Tetragonal Y3Pd2Al from first principles

Y3Pd2Al was derived from Y3Pd2Zn (P4/mmm) by replacing Zn by Al.

How was it computed?
r2SCAN: meta-GGA DFT (our DFT code), gave the structure
HSE06: hybrid DFT (our DFT code), relaxed for itself

Computing times, on virtual CPUs of a shared Intel Xeon server
Method | k-points | One run
r2SCAN (our DFT code) | 12×12×4 | 86 s on 1 CPU
r2SCAN+SOC (our DFT code) | 12×12×4 | 2.1 min on 2 CPUs
HSE06 (our DFT code) | 10×10×3 | 83 s on 4 CPUs
PBEsol+DMFT (w2dynamics) | 10×10×4 | not given
One run is the wall time to compute the 6-atom cell from scratch, at fixed geometry with those k-points, plus any analysis of its bands, orbitals and charges, which differs between methods. DMFT's k-points and times are for primitive cells, which can have fewer atoms, and one run covers its bands and all the iterations of its loop.

The plasma energy is the unscreened one, from the bands' slopes on the Fermi surface, which was sampled on a fine grid of its own, and not on the k-mesh. It is not the plasmon's energy, which is shifted by transitions between bands. Among metals that have been measured, Drude fits to optical data mostly come within 10% of such values for simple and noble metals. They are up to about 40% lower for transition metals and their compounds, and lower still for strongly correlated ones. The mean over directions is a root mean square. The product ρλ of resistivity and mean free path follows from the Fermi surface alone, which was sampled on a fine grid of its own, and not on the k-mesh. It assumes one mean free path λ for all electrons, and gives neither ρ nor λ by itself. The smaller it is, the less resistivity a thin film's or wire's surfaces add. As a guide to real films it is rough: among metals that have been measured, fits to resistivity against thickness match it for some, and are larger for most, at times tenfold. The mean over directions is a harmonic one. HSE06 tends to make a metal's bands too wide and its moments too large, so a GGA is often nearer to measurement.

Where are the atoms?
data_Y3Pd2Al
_symmetry_space_group_name_H-M 'P4/mmm'
_symmetry_Int_Tables_number 123
_cell_length_a 3.513
_cell_length_b 3.513
_cell_length_c 10.8
_cell_angle_alpha 90
_cell_angle_beta 90
_cell_angle_gamma 90
loop_
_atom_site_label
_atom_site_fract_x
_atom_site_fract_y
_atom_site_fract_z
Al1 0.5 0.5 0.5
Y1 0 0 0
Y2 0 0 0.3212
Pd1 0.5 0.5 0.1646

What does the calculation predict?
Property | Method and value
Formation energy (eV/atom) | r2SCAN gives −0.761, HSE06 gives −0.850
Volume per atom (Å³) | r2SCAN gives 22.22, HSE06 gives 22.37
Drude plasma energy (mean over directions), in eV | r2SCAN gives 4.69
Resistivity times mean free path, ρλ (mean over directions), in 10⁻¹⁶ Ω m² | r2SCAN gives 13.5

It has no band gap in r2SCAN. It has none in HSE06 either. Dynamical mean-field theory (PBEsol+DMFT in w2dynamics; U = 5.1 eV and J = 0.7 eV on Pd d) describes the paramagnet at 600 K. Such results depend on U and J. The paramagnet is a Fermi liquid. It has a mass enhancement of 1.0 and no large unscreened d moment.

What is known of its stability?
At 0 K, PBEsol in our DFT code finds an imaginary vibration in a supercell of 192 atoms, which may only come from too few k-points, though PBEsol in the program VASP finds no imaginary vibration at the zone centre.